Relaxed structures: Hf6CuZn5

In Hf6CuZn5, one Zn atom in 10 (site 1 of 3) was replaced by Ga or Au. All runs used one cell of 24 atoms, in which the atoms and the lattice relaxed.

Hf6CuZn5 (C2/m), relaxed in r2SCAN:
{"group": "C2/m", "cell": {"a": 8.017, "b": 13.87, "c": 4.622, "beta": 125.18}, "sites": [["Cu", "2c", 0, 0, 0.5], ["Hf", "4i", 0.2464, 0, 0.2464], ["Hf", "8j", 0.2481, 0.1653, 0.7481], ["Zn", "2b", 0, 0.5, 0], ["Zn", "4g", 0, 0.1674, 0], ["Zn", "4h", 0, 0.3333, 0.5]]}

Hf6CuZn5 (C2/m), relaxed in PBEsol:
{"group": "C2/m", "cell": {"a": 7.958, "b": 13.769, "c": 4.592, "beta": 125.16}, "sites": [["Cu", "2c", 0, 0, 0.5], ["Hf", "4i", 0.2464, 0, 0.2465], ["Hf", "8j", 0.2481, 0.1653, 0.7481], ["Zn", "2b", 0, 0.5, 0], ["Zn", "4g", 0, 0.1676, 0], ["Zn", "4h", 0, 0.3333, 0.5]]}

Hf6CuZn5 (C2/m), relaxed in HISS:
{"group": "C2/m", "cell": {"a": 8.053, "b": 13.936, "c": 4.643, "beta": 125.2}, "sites": [["Cu", "2c", 0, 0, 0.5], ["Hf", "4i", 0.246, 0, 0.246], ["Hf", "8j", 0.2479, 0.1652, 0.7479], ["Zn", "2b", 0, 0.5, 0], ["Zn", "4g", 0, 0.167, 0], ["Zn", "4h", 0, 0.3334, 0.5]]}

Hf6CuZn5 (C2/m), relaxed in HSE06:
{"group": "C2/m", "cell": {"a": 8.072, "b": 13.965, "c": 4.653, "beta": 125.17}, "sites": [["Cu", "2c", 0, 0, 0.5], ["Hf", "4i", 0.2457, 0, 0.2457], ["Hf", "8j", 0.2478, 0.1651, 0.7478], ["Zn", "2b", 0, 0.5, 0], ["Zn", "4g", 0, 0.1672, 0], ["Zn", "4h", 0, 0.3335, 0.5]]}

Ga substituting for Zn (site 1 of 3) in Hf6CuZn5 (C2/m), 1 in 10, relaxed in r2SCAN:
{"group": "C2/m", "cell": {"a": 8.023, "b": 13.872, "c": 8.022, "beta": 109.65}, "sites": [["Cu", "4i", 0.2429, 0.5, 0.7561], ["Ga", "2c", 0, 0, 0.5], ["Hf", "4i", 0.1222, 0, 0.8765], ["Hf", "4i", 0.1234, 0.5, 0.3777], ["Hf", "8j", 0.1257, 0.3346, 0.8739], ["Hf", "8j", 0.1265, 0.1653, 0.3739], ["Zn", "2b", 0, 0.5, 0], ["Zn", "4g", 0, 0.1671, 0], ["Zn", "4h", 0, 0.3327, 0.5], ["Zn", "8j", 0.2482, 0.3322, 0.2479]]}

Ga substituting for Zn (site 1 of 3) in Hf6CuZn5 (C2/m), 1 in 10, relaxed in PBEsol:
{"group": "C2/m", "cell": {"a": 7.971, "b": 13.771, "c": 7.972, "beta": 109.69}, "sites": [["Cu", "4i", 0.2434, 0.5, 0.7561], ["Ga", "2c", 0, 0, 0.5], ["Hf", "4i", 0.1222, 0, 0.8766], ["Hf", "4i", 0.1233, 0.5, 0.3778], ["Hf", "8j", 0.1256, 0.3346, 0.8739], ["Hf", "8j", 0.1267, 0.1652, 0.3738], ["Zn", "2b", 0, 0.5, 0], ["Zn", "4g", 0, 0.1673, 0], ["Zn", "4h", 0, 0.3323, 0.5], ["Zn", "8j", 0.2485, 0.3323, 0.2481]]}

Ga substituting for Zn (site 1 of 3) in Hf6CuZn5 (C2/m), 1 in 10, relaxed in HSE06:
{"group": "C2/m", "cell": {"a": 8.072, "b": 13.967, "c": 8.07, "beta": 109.58}, "sites": [["Cu", "4i", 0.2443, 0.5, 0.7551], ["Ga", "2c", 0, 0, 0.5], ["Hf", "4i", 0.1224, 0, 0.8769], ["Hf", "4i", 0.123, 0.5, 0.3776], ["Hf", "8j", 0.1259, 0.3348, 0.8737], ["Hf", "8j", 0.1265, 0.1652, 0.3739], ["Zn", "2b", 0, 0.5, 0], ["Zn", "4g", 0, 0.167, 0], ["Zn", "4h", 0, 0.3329, 0.5], ["Zn", "8j", 0.248, 0.3321, 0.2477]]}

Au substituting for Zn (site 1 of 3) in Hf6CuZn5 (C2/m), 1 in 10, relaxed in r2SCAN:
{"group": "C2/m", "cell": {"a": 8.075, "b": 13.848, "c": 8.081, "beta": 110.25}, "sites": [["Au", "2c", 0, 0, 0.5], ["Cu", "4i", 0.2421, 0.5, 0.7529], ["Hf", "4i", 0.1189, 0.5, 0.3752], ["Hf", "4i", 0.1244, 0, 0.8826], ["Hf", "8j", 0.1256, 0.3344, 0.8745], ["Hf", "8j", 0.128, 0.1668, 0.3716], ["Zn", "2b", 0, 0.5, 0], ["Zn", "4g", 0, 0.1682, 0], ["Zn", "4h", 0, 0.3321, 0.5], ["Zn", "8j", 0.2493, 0.333, 0.2484]]}

Au substituting for Zn (site 1 of 3) in Hf6CuZn5 (C2/m), 1 in 10, relaxed in PBEsol:
{"group": "C2/m", "cell": {"a": 8.018, "b": 13.752, "c": 8.028, "beta": 110.26}, "sites": [["Au", "2c", 0, 0, 0.5], ["Cu", "4i", 0.244, 0.5, 0.7507], ["Hf", "4i", 0.1184, 0.5, 0.3748], ["Hf", "4i", 0.1246, 0, 0.8833], ["Hf", "8j", 0.1258, 0.3346, 0.8744], ["Hf", "8j", 0.1279, 0.167, 0.3717], ["Zn", "2b", 0, 0.5, 0], ["Zn", "4g", 0, 0.1687, 0], ["Zn", "4h", 0, 0.3321, 0.5], ["Zn", "8j", 0.2495, 0.3333, 0.2484]]}

Au substituting for Zn (site 1 of 3) in Hf6CuZn5 (C2/m), 1 in 10, relaxed in HISS:
{"group": "C2/m", "cell": {"a": 8.113, "b": 13.903, "c": 8.115, "beta": 110.22}, "sites": [["Au", "2c", 0, 0, 0.5], ["Cu", "4i", 0.2422, 0.5, 0.7536], ["Hf", "4i", 0.1188, 0.5, 0.3751], ["Hf", "4i", 0.1244, 0, 0.8824], ["Hf", "8j", 0.1257, 0.3345, 0.8747], ["Hf", "8j", 0.1279, 0.1667, 0.3714], ["Zn", "2b", 0, 0.5, 0], ["Zn", "4g", 0, 0.1678, 0], ["Zn", "4h", 0, 0.3324, 0.5], ["Zn", "8j", 0.2493, 0.333, 0.2487]]}

Au substituting for Zn (site 1 of 3) in Hf6CuZn5 (C2/m), 1 in 10, relaxed in HSE06:
{"group": "C2/m", "cell": {"a": 8.128, "b": 13.934, "c": 8.133, "beta": 110.18}, "sites": [["Au", "2c", 0, 0, 0.5], ["Cu", "4i", 0.2428, 0.5, 0.7532], ["Hf", "4i", 0.1186, 0.5, 0.3753], ["Hf", "4i", 0.1244, 0, 0.8826], ["Hf", "8j", 0.1257, 0.3346, 0.8745], ["Hf", "8j", 0.128, 0.1666, 0.3715], ["Zn", "2b", 0, 0.5, 0], ["Zn", "4g", 0, 0.168, 0], ["Zn", "4h", 0, 0.3322, 0.5], ["Zn", "8j", 0.2494, 0.3331, 0.2488]]}
